In2BiSbTe4 (C2/m)

This crystal was modelled from Tl2BiSbTe4 (C2/m; itself made from TlBiTe2 by substitution) by replacing Tl by In.

How was it computed?
Structure relaxed by PBEsol in a DFT program. Relaxed separately: the machine-learned potential PET-OMat-S.

Computing times, on virtual CPUs of a shared Intel Xeon (Granite Rapids) server
Method | k-points | One run
PBEsol | 6×4×4 | 2.2 min on 1 CPU
r2SCAN | 6×4×4 | 2.5 min on 1 CPU
HSE06 | 4×2×2 | 3.2 min on 2 CPUs
PET-OMat-S | n/a | under 1 s on 1 CPU
One run is the wall time to compute the 8-atom cell from scratch, at fixed geometry with those k-points, plus any analysis of its bands, orbitals and charges, which differs between methods.

A review of the runs doubts the band gap from HSE06, as the step to a band edge, which was taken from another method's bands, may not hold here.

Where are the atoms?
The crystal is monoclinic, C2/m (No. 12), with a = 14.908 Å, b = 4.447 Å, c = 7.703 Å, β = 99.9°. Its sites are Sb 2c (0, 0, 1/2); Te 4i (0.1224, 0, 0.868), 4i (0.3801, 0, 0.620); In 4i (0.2460, 0, 0.249); Bi 2b (0, 1/2, 0). In has 6 Te at 3.18 to 3.20 Å; Bi has 6 Te at 3.15 to 3.16 Å; Sb has 6 Te at 3.09 to 3.10 Å.

What does the calculation predict?
Formation energy (eV/atom): PBEsol gives −0.202, PET-OMat-S gives −0.220
Volume per atom (Å³): PBEsol gives 31.44, PET-OMat-S gives 34.17
Bulk modulus (GPa): PET-OMat-S gives 28

It has no band gap in PBEsol.

What is known of its stability?
At 0 K, PET-OMat-S finds no imaginary vibration in a supercell of 64 atoms.